Orthorhombic TiWAl2Co2 from first principles

This crystal was modelled from TiWCo4 (F-43m; itself made from TiCo2 by substitution) by making a 1 + 1 superlattice of Co and Al (001) planes.

How was it computed?
The geometry is from PBE (VASP, 450 eV cutoff) under symmetry constraints. Values from the machine-learned potential MACE-MPA-0 follow a separate relaxation.

Computing times, on virtual CPUs of a shared server
Method | k-points | One run
PBE (VASP) | 11×11×11 | 72 s on 6 CPUs
r2SCAN (VASP) | 11×11×11 | 8.3 min on 4 CPUs
MACE-MPA-0 | n/a | 4.2 s on 1 CPU
One run is the wall time to compute the 6-atom cell from scratch, at fixed geometry with those k-points, plus any analysis of its bands, orbitals and charges, which differs between methods.

The density of states is a broadened average over interpolated bands, and can be 20% or more from the value at the Fermi level itself. The properties listed below are for a state with no moment on Co.

Where are the atoms?
Orthorhombic, Imm2 (No. 44), with a = 4.875 Å, b = 4.955 Å, c = 6.629 Å
Ti 2b (1/2, 0, 0.255)
Al 4d (0, 0.249, 0.375)
Co 4c (0.252, 0, 0.626)
W 2a (0, 0, 0.993)

What does the calculation predict?
Formation energy (eV/atom): PBE gives −0.309, MACE-MPA-0 gives −0.329
Volume per atom (Å³): PBE gives 13.35, MACE-MPA-0 gives 13.32
Density of states within 0.4 eV of E_F (states/eV per atom): PBE gives 1.17

It has no band gap in PBE. The force field EAM disagrees on the volume per atom, giving 14.67 Å³.

What is known of its stability?
At 0 K, MACE-MPA-0 finds it unstable, with imaginary vibration at the zone centre (down to 38i cm⁻¹).